Relaxed structures: In3Al4As7

One point defect at a time was put into In3Al4As7: As vacancy (site 4 of 7); As vacancy (site 5 of 7); H interstitial. The perfect cell has 42 atoms. Its lattice was held, and the atoms relaxed.

In3Al4As7 (Cm), relaxed in r2SCAN:
{"group": "Cm", "cell": {"a": 7.173, "b": 4.141, "c": 23.841, "beta": 95.76}, "sites": [["Al", "2a", 0.2869, 0, 0.8604], ["Al", "2a", 0.3574, 0.5, 0.5723], ["Al", "2a", 0.4281, 0, 0.2844], ["Al", "2a", 0.4988, 0.5, 0.9966], ["As", "2a", 0.0332, 0, 0.0995], ["As", "2a", 0.1096, 0.5, 0.8285], ["As", "2a", 0.1802, 0, 0.5407], ["As", "2a", 0.2508, 0.5, 0.2527], ["As", "2a", 0.3214, 0, 0.9643], ["As", "2a", 0.3917, 0.5, 0.6754], ["As", "2a", 0.4625, 0, 0.3874], ["In", "2a", 0.0724, 0.5, 0.7172], ["In", "2a", 0.1431, 0, 0.4293], ["In", "2a", 0.2138, 0.5, 0.1413]]}

In3Al4As7 (Cm), relaxed in PBEsol:
{"group": "Cm", "cell": {"a": 7.162, "b": 4.135, "c": 23.77, "beta": 95.76}, "sites": [["Al", "2a", 0.2868, 0, 0.8602], ["Al", "2a", 0.3574, 0.5, 0.5721], ["Al", "2a", 0.428, 0, 0.2842], ["Al", "2a", 0.4988, 0.5, 0.9965], ["As", "2a", 0.0333, 0, 0.0998], ["As", "2a", 0.1096, 0.5, 0.8284], ["As", "2a", 0.1802, 0, 0.5406], ["As", "2a", 0.2508, 0.5, 0.2527], ["As", "2a", 0.3214, 0, 0.9644], ["As", "2a", 0.3918, 0.5, 0.6755], ["As", "2a", 0.4626, 0, 0.3876], ["In", "2a", 0.0723, 0.5, 0.7172], ["In", "2a", 0.1432, 0, 0.4293], ["In", "2a", 0.2139, 0.5, 0.1414]]}

In3Al4As7 (Cm), relaxed in r2SCAN+rVV10:
{"group": "Cm", "cell": {"a": 7.15, "b": 4.128, "c": 23.766, "beta": 95.76}, "sites": [["Al", "2a", 0.0012, 0, 0.0034], ["Al", "2a", 0.0719, 0.5, 0.7157], ["Al", "2a", 0.1426, 0, 0.4278], ["Al", "2a", 0.2132, 0.5, 0.1397], ["As", "2a", 0.0375, 0.5, 0.6126], ["As", "2a", 0.1083, 0, 0.3247], ["As", "2a", 0.1786, 0.5, 0.0357], ["As", "2a", 0.2491, 0, 0.7472], ["As", "2a", 0.3198, 0.5, 0.4593], ["As", "2a", 0.3904, 0, 0.1715], ["As", "2a", 0.4668, 0.5, 0.9004], ["In", "2a", 0.2862, 0, 0.8585], ["In", "2a", 0.3569, 0.5, 0.5706], ["In", "2a", 0.4276, 0, 0.2828]]}

A neutral As vacancy (site 4 of 7) in In3Al4As7 (Cm), 42-atom cell, relaxed in r2SCAN:
41
Lattice="0 7.1728 0 6.2118 3.5864 0 -2.0706 -1.1955 -23.7209" pbc="T T T"
As -0.022 2.373 -21.341
As 4.112 2.374 -21.308
As 2.044 5.967 -21.341
In -0.024 -0.014 -20.3
In 2.029 3.582 -20.299
In 4.116 7.139 -20.299
As -0.044 -0.026 -17.638
As 1.967 3.572 -17.636
As 4.077 7.091 -17.636
Al 2.049 1.183 -16.88
Al 4.068 4.673 -16.821
Al -0.131 4.773 -16.821
As 2.111 1.219 -14.428
As 4.018 4.485 -14.344
As -0.319 4.824 -14.344
In -0.118 2.311 -13.706
In 1.943 5.915 -13.706
In 3.883 2.242 -12.663
As 0.037 2.436 -11.038
As 2.128 5.987 -11.038
Al 2.167 3.583 -10.441
Al 4.186 7.258 -10.441
Al 0.511 0.295 -10.02
As 2.199 3.592 -7.939
As 4.21 7.281 -7.939
As 0.066 0.038 -7.694
In 2.194 1.267 -6.762
In 0.112 4.744 -6.846
In 4.165 4.897 -6.846
As 0.042 4.789 -4.168
As 4.169 4.815 -4.168
As 2.111 1.219 -4.118
Al 0.023 2.411 -3.351
Al 4.185 2.416 -3.366
Al 2.1 5.987 -3.351
As 0.006 2.391 -0.87
As 4.157 2.4 -0.881
As 2.074 5.983 -0.87
Al 0.003 0.002 -0.053
Al 2.076 3.587 -0.078
Al 4.145 7.177 -0.078

A neutral As vacancy (site 4 of 7) in In3Al4As7 (Cm), 42-atom cell, relaxed in PBEsol:
41
Lattice="0 7.1618 0 6.2023 3.5809 0 -2.0674 -1.1936 -23.6496" pbc="T T T"
As -0.021 2.37 -21.27
As 2.042 5.959 -21.27
As 4.106 2.371 -21.229
In -0.021 -0.012 -20.232
In 2.025 3.579 -20.231
In 4.112 7.126 -20.231
As -0.035 -0.02 -17.578
As 1.964 3.573 -17.576
As 4.076 7.076 -17.576
Al 2.055 1.187 -16.824
Al 4.067 4.663 -16.762
Al -0.131 4.772 -16.762
As 2.131 1.23 -14.368
As 4.011 4.455 -14.283
As -0.339 4.827 -14.283
In -0.119 2.306 -13.669
In 1.937 5.906 -13.669
In 3.882 2.242 -12.58
As 0.036 2.446 -11.015
As 2.136 5.97 -11.015
Al 2.189 3.558 -10.426
Al 4.176 7.278 -10.426
Al 0.49 0.283 -10.011
As 2.191 3.582 -7.926
As 4.198 7.268 -7.926
As 0.058 0.034 -7.671
In 2.186 1.262 -6.752
In 0.106 4.732 -6.836
In 4.15 4.888 -6.836
As 0.041 4.779 -4.167
As 4.159 4.808 -4.167
As 2.105 1.215 -4.113
Al 4.179 2.412 -3.367
Al 0.021 2.406 -3.349
Al 2.094 5.977 -3.349
As 0.006 2.386 -0.866
As 4.151 2.397 -0.88
As 2.069 5.974 -0.866
Al 2.074 3.581 -0.08
Al 4.138 7.167 -0.08
Al 0.003 0.002 -0.049

A neutral As vacancy (site 4 of 7) in In3Al4As7 (Cm), 42-atom cell, relaxed in r2SCAN+rVV10:
41
Lattice="0 7.1495 0 6.1917 3.5748 0 -2.0639 -1.1916 -23.6464" pbc="T T T"
As -0.021 2.366 -21.273
As 2.038 5.948 -21.273
As 4.099 2.367 -21.236
In -0.021 -0.012 -20.23
In 2.023 3.571 -20.231
In 4.104 7.116 -20.231
As -0.039 -0.023 -17.578
As 1.961 3.563 -17.578
As 4.066 7.066 -17.578
Al 2.047 1.182 -16.823
Al 4.057 4.657 -16.765
Al -0.13 4.76 -16.765
As 2.119 1.224 -14.375
As 4.008 4.464 -14.294
As -0.322 4.814 -14.294
In -0.114 2.305 -13.665
In 1.939 5.898 -13.665
In 3.883 2.242 -12.602
As 0.037 2.426 -11.007
As 2.12 5.968 -11.007
Al 2.17 3.567 -10.415
Al 4.174 7.246 -10.415
Al 0.479 0.276 -10.003
As 2.19 3.578 -7.92
As 4.194 7.257 -7.92
As 0.059 0.034 -7.672
In 0.108 4.725 -6.826
In 4.146 4.881 -6.826
In 2.183 1.261 -6.746
As 0.041 4.772 -4.159
As 4.153 4.799 -4.159
As 2.101 1.213 -4.11
Al 4.17 2.408 -3.36
Al 0.022 2.402 -3.343
Al 2.091 5.967 -3.343
As 0.006 2.383 -0.867
As 4.143 2.392 -0.879
As 2.066 5.963 -0.867
Al 0.003 0.002 -0.051
Al 2.07 3.575 -0.078
Al 4.131 7.154 -0.078

A neutral As vacancy (site 5 of 7) in In3Al4As7 (Cm), 42-atom cell, spin-polarized, relaxed in r2SCAN:
41
Lattice="0 7.1728 0 6.2118 3.5864 0 -2.0706 -1.1955 -23.7209" pbc="T T T"
As 0 2.391 -21.309
As 2.061 5.981 -21.309
As 4.14 9.553 -21.309
In -0.013 0.003 -20.303
In 2.076 3.59 -20.315
In 4.137 7.16 -20.303
As 2.055 3.577 -17.643
As -0.004 7.165 -17.628
As 4.133 7.174 -17.628
Al 4.127 4.774 -17.023
Al 2.062 1.195 -16.817
Al -0.005 4.774 -16.817
As 2.07 1.217 -14.399
As 0.018 4.771 -14.399
In -0.358 2.184 -13.66
In 4.168 2.802 -13.684
In 2.44 5.795 -13.684
As -0.019 2.38 -10.975
As 4.146 2.419 -10.99
As 2.097 5.968 -10.99
Al 2.077 3.59 -10.227
Al 0.003 7.173 -10.223
Al 4.143 7.176 -10.223
As 2.062 3.581 -7.756
As 0.014 7.166 -7.753
As 4.142 7.189 -7.753
In 4.143 4.783 -6.777
In 2.071 1.198 -6.741
In 0.002 4.781 -6.741
As 2.069 1.196 -4.077
As 0 4.781 -4.077
As 4.141 4.782 -4.099
Al -0.004 2.389 -3.315
Al 4.14 2.394 -3.32
Al 2.073 5.975 -3.32
As -0.002 2.39 -0.824
As 4.14 2.392 -0.831
As 2.071 5.976 -0.831
Al 2.07 3.586 -0.056
Al 0 7.169 -0.056
Al 4.138 7.175 -0.056

A neutral As vacancy (site 5 of 7) in In3Al4As7 (Cm), 42-atom cell, spin-polarized, relaxed in PBEsol:
41
Lattice="0 7.1618 0 6.2023 3.5809 0 -2.0674 -1.1936 -23.6496" pbc="T T T"
As 0.008 2.392 -21.225
As 2.053 5.976 -21.225
As 4.134 9.532 -21.225
In -0.021 0.009 -20.22
In 2.084 3.59 -20.229
In 4.132 7.139 -20.22
As -0.009 -0.001 -17.556
As 2.064 3.579 -17.566
As 4.129 7.155 -17.556
Al 2.062 1.193 -16.77
Al -0.003 4.77 -16.77
Al 4.125 4.769 -16.845
As 2.07 1.209 -14.346
As 0.014 4.769 -14.346
In -0.368 2.175 -13.655
In 4.157 2.816 -13.673
In 2.45 5.772 -13.673
As -0.025 2.373 -10.975
As 4.137 2.416 -10.987
As 2.093 5.955 -10.987
Al 2.071 3.583 -10.22
Al 0.001 7.16 -10.216
Al 4.133 7.164 -10.216
As 2.054 3.573 -7.747
As 0.015 7.152 -7.744
As 4.134 7.179 -7.744
In 4.135 4.775 -6.773
In 2.067 1.195 -6.728
In 0 4.773 -6.728
As 2.066 1.194 -4.073
As -0.001 4.773 -4.073
As 4.134 4.774 -4.102
Al -0.005 2.384 -3.307
Al 4.134 2.392 -3.314
Al 2.071 5.965 -3.314
As -0.001 2.387 -0.815
As 4.135 2.389 -0.825
As 2.069 5.967 -0.825
Al 2.069 3.582 -0.045
Al 0.001 7.157 -0.045
Al 4.132 7.165 -0.045

A neutral As vacancy (site 5 of 7) in In3Al4As7 (Cm), 42-atom cell, spin-polarized, relaxed in r2SCAN+rVV10:
41
Lattice="0 7.1495 0 6.1917 3.5748 0 -2.0639 -1.1916 -23.6464" pbc="T T T"
As 0.001 2.384 -21.234
As 2.051 5.962 -21.233
As 4.125 9.519 -21.233
In -0.018 0.005 -20.226
In 2.071 3.579 -20.237
In 4.123 7.131 -20.226
As -0.01 -0.006 -17.561
As 2.051 3.567 -17.575
As 4.118 7.144 -17.561
Al 4.111 4.757 -16.904
Al 2.054 1.189 -16.765
Al -0.007 4.759 -16.765
As 2.066 1.207 -14.35
As 0.014 4.76 -14.35
In 4.148 2.804 -13.657
In 2.438 5.765 -13.657
In -0.359 2.176 -13.631
As -0.017 2.373 -10.955
As 4.134 2.414 -10.972
As 2.094 5.948 -10.972
Al 2.072 3.579 -10.206
Al 0.007 7.15 -10.204
Al 4.131 7.155 -10.204
As 2.055 3.57 -7.741
As 0.017 7.142 -7.739
As 4.13 7.167 -7.739
In 4.132 4.769 -6.763
In 2.066 1.194 -6.723
In 0.003 4.767 -6.723
As 2.063 1.192 -4.068
As 0 4.765 -4.068
As 4.128 4.766 -4.094
Al -0.004 2.381 -3.306
Al 4.127 2.387 -3.311
Al 2.067 5.955 -3.311
As -0.003 2.381 -0.819
As 4.126 2.384 -0.827
As 2.064 5.956 -0.827
Al 2.063 3.575 -0.05
Al -0.001 7.145 -0.05
Al 4.123 7.151 -0.05

A neutral H interstitial in In3Al4As7 (Cm), 42-atom cell, relaxed in r2SCAN:
43
Lattice="0 7.1728 0 6.2118 3.5864 0 -2.0706 -1.1955 -23.7209" pbc="T T T"
As -0.002 2.391 -21.303
As 2.072 5.978 -21.308
As 4.141 9.562 -21.303
In 2.071 3.588 -20.308
In 0.001 7.172 -20.308
In 4.141 7.172 -20.302
As 0.002 0.001 -17.671
As 2.073 3.588 -17.671
As 4.143 7.174 -17.662
Al 2.071 1.198 -16.907
Al 0.005 4.785 -16.906
Al 4.144 4.781 -16.907
As 2.039 1.214 -14.469
As 4.141 4.745 -14.469
As 0.033 4.801 -14.467
In -0.048 2.42 -13.41
In 2.123 6.008 -13.407
In 4.142 9.508 -13.41
H 4.14 7.172 -12.344
As 0.092 2.337 -10.78
As 4.14 2.498 -10.78
As 1.977 5.923 -10.777
Al 4.141 7.173 -10.659
Al -0.001 0 -10.023
Al 2.07 3.586 -10.023
As 4.14 7.172 -7.9
As -0.002 -0.001 -7.575
As 2.069 3.585 -7.575
In -0.088 4.731 -6.664
In 4.14 4.882 -6.665
In 2.156 8.317 -6.665
As -0.009 4.777 -4.015
As 4.139 4.79 -4.016
As 2.076 8.363 -4.016
Al 0 2.389 -3.262
Al 4.14 2.392 -3.262
Al 2.068 5.976 -3.261
As 0.003 2.389 -0.792
As 4.141 2.395 -0.792
As 2.069 5.976 -0.791
Al 2.07 3.587 -0.028
Al 0.001 7.172 -0.028
Al 4.143 7.174 -0.035

A neutral H interstitial in In3Al4As7 (Cm), 42-atom cell, relaxed in PBEsol:
43
Lattice="0 7.1618 0 6.2023 3.5809 0 -2.0674 -1.1936 -23.6496" pbc="T T T"
As -0.002 2.388 -21.233
As 2.068 5.969 -21.24
As 4.134 9.547 -21.233
In 2.067 3.582 -20.243
In 0.001 7.161 -20.243
In 4.133 7.161 -20.235
As 0.001 0 -17.616
As 2.068 3.582 -17.616
As 4.136 7.162 -17.604
Al 2.066 1.196 -16.854
Al 0.004 4.777 -16.854
Al 4.136 4.773 -16.854
As 2.026 1.217 -14.415
As 4.135 4.727 -14.415
As 0.041 4.798 -14.414
In -0.059 2.421 -13.365
In 2.128 6.003 -13.364
In 4.135 9.481 -13.365
H 4.135 7.162 -12.34
As 0.089 2.335 -10.742
As 4.134 2.49 -10.742
As 1.978 5.917 -10.741
Al 4.135 7.162 -10.623
Al 0 0 -9.988
Al 2.067 3.581 -9.988
As 4.135 7.162 -7.903
As -0.001 0 -7.543
As 2.067 3.58 -7.543
In 4.134 4.884 -6.651
In 2.162 8.301 -6.651
In -0.094 4.72 -6.649
As -0.01 4.769 -4.01
As 4.133 4.784 -4.011
As 2.075 8.35 -4.011
Al 0.001 2.385 -3.26
Al 4.134 2.389 -3.26
Al 2.065 5.967 -3.259
As 0.004 2.385 -0.79
As 4.135 2.392 -0.79
As 2.065 5.967 -0.79
Al 2.067 3.582 -0.03
Al 0.001 7.161 -0.03
Al 4.137 7.163 -0.039

A neutral H interstitial in In3Al4As7 (Cm), 42-atom cell, relaxed in r2SCAN+rVV10:
43
Lattice="0 7.1495 0 6.1917 3.5748 0 -2.0639 -1.1916 -23.6464" pbc="T T T"
As -0.002 2.384 -21.236
As 2.065 5.959 -21.243
As 4.127 9.531 -21.236
In 2.064 3.576 -20.241
In 0.001 7.149 -20.241
In 4.127 7.149 -20.234
As 0.001 0 -17.614
As 2.065 3.576 -17.614
As 4.129 7.15 -17.605
Al 2.063 1.194 -16.854
Al 0.003 4.768 -16.853
Al 4.129 4.765 -16.854
As 2.031 1.211 -14.422
As 4.128 4.728 -14.422
As 0.034 4.786 -14.421
In -0.05 2.412 -13.363
In 2.115 5.987 -13.363
In 4.128 9.475 -13.363
H 4.128 7.15 -12.315
As 0.093 2.329 -10.742
As 4.127 2.491 -10.742
As 1.97 5.904 -10.741
Al 4.128 7.149 -10.626
Al 0 0 -9.988
Al 2.064 3.575 -9.988
As 4.128 7.149 -7.887
As -0.001 0 -7.547
As 2.063 3.574 -7.547
In -0.09 4.714 -6.645
In 4.127 4.87 -6.646
In 2.153 8.289 -6.646
As -0.009 4.761 -4.005
As 4.127 4.775 -4.006
As 2.071 8.336 -4.006
Al 0.001 2.381 -3.256
Al 4.127 2.385 -3.256
Al 2.062 5.957 -3.255
As 0.004 2.381 -0.791
As 4.128 2.387 -0.791
As 2.062 5.957 -0.79
Al 2.064 3.575 -0.029
Al 0 7.149 -0.029
Al 4.129 7.15 -0.038
